Relaxed structures: Fe7Co

In Fe7Co, one Co atom in 4 was replaced by Mn, Ni or Ru. All runs used one cell of 32 atoms, in which the atoms and the lattice relaxed.

Fe7Co (Im-3m), spin-polarized, relaxed in PBEsol (VASP):
{"group": "Im-3m", "cell": {"a": 5.593}, "sites": [["Co", "2a", 0, 0, 0], ["Fe", "6b", 0, 0, 0.5], ["Fe", "8c", 0.25, 0.25, 0.25]]}

Mn substituting for Co in Fe7Co (Im-3m), 1 in 4, spin-polarized, relaxed in PBEsol (VASP):
{"group": "Fm-3m", "cell": {"a": 11.166}, "sites": [["Co", "4b", 0, 0, 0.5], ["Co", "8c", 0.25, 0.25, 0.25], ["Fe", "24d", 0, 0.25, 0.25], ["Fe", "24e", 0, 0, 0.2499], ["Fe", "32f", 0.1245, 0.1245, 0.1245], ["Fe", "32f", 0.1249, 0.1249, 0.3751], ["Mn", "4a", 0, 0, 0]]}

Ni substituting for Co in Fe7Co (Im-3m), 1 in 4, spin-polarized, relaxed in PBEsol (VASP):
{"group": "Fm-3m", "cell": {"a": 11.19}, "sites": [["Co", "4b", 0, 0, 0.5], ["Co", "8c", 0.25, 0.25, 0.25], ["Fe", "24d", 0, 0.25, 0.25], ["Fe", "24e", 0, 0, 0.2491], ["Fe", "32f", 0.1248, 0.1248, 0.3752], ["Fe", "32f", 0.1258, 0.1258, 0.1258], ["Ni", "4a", 0, 0, 0]]}

Ru substituting for Co in Fe7Co (Im-3m), 1 in 4, spin-polarized, relaxed in PBEsol (VASP):
{"group": "Fm-3m", "cell": {"a": 11.221}, "sites": [["Co", "4b", 0, 0, 0.5], ["Co", "8c", 0.25, 0.25, 0.25], ["Fe", "24d", 0, 0.25, 0.25], ["Fe", "24e", 0, 0, 0.2506], ["Fe", "32f", 0.1247, 0.1247, 0.3753], ["Fe", "32f", 0.1268, 0.1268, 0.1268], ["Ru", "4a", 0, 0, 0]]}
